Relaxed structures: HfSnS2Se2

Sheets with different numbers of (100) layers were taken from layered HfSnS2Se2, stacked as in the bulk. Indices refer to the conventional cell of the ordered crystal (Pm). Each sheet stands free in vacuum, and its atoms and in-plane lattice relaxed.

HfSnS2Se2 (Pm), relaxed in PBE+D3(BJ) (GPAW):
{"group": "Pm", "cell": {"a": 5.933, "b": 3.698, "c": 6.507, "beta": 91.39}, "sites": [["Hf", "1a", 0.988, 0, 0.991], ["S", "1a", 0.2453, 0, 0.6789], ["S", "1b", 0.7521, 0.5, 0.8382], ["Se", "1a", 0.7333, 0, 0.3343], ["Se", "1b", 0.2698, 0.5, 0.1605], ["Sn", "1b", 0.0115, 0.5, 0.497]]}

A sheet of HfSnS2Se2 (Pm), 1 layer, relaxed in PBE+D3(BJ) (GPAW):
6
Lattice="3.6829 0 0 0 6.509 0 0 0 16.1804" pbc="T T F"
Se 0 4.324 6.471
S 1.841 1.019 6.627
Hf 0 0.051 8.042
Sn 1.841 3.271 8.12
S 0 2.138 9.536
Se 1.841 5.469 9.708

A sheet of HfSnS2Se2 (Pm), 2 layers, relaxed in PBE+D3(BJ) (GPAW):
12
Lattice="3.6804 0 0 0 6.5118 0 0 0 22.1112" pbc="T T F"
Se 0 4.331 6.438
S 1.84 1.029 6.58
Hf 0 0.064 7.998
Sn 1.84 3.273 8.082
S 0 2.141 9.5
Se 1.84 5.486 9.654
Se 0 4.417 12.463
S 1.84 1.14 12.577
Hf 0 0.171 13.972
Sn 1.84 3.403 14.136
S 0 2.23 15.515
Se 1.84 5.613 15.676
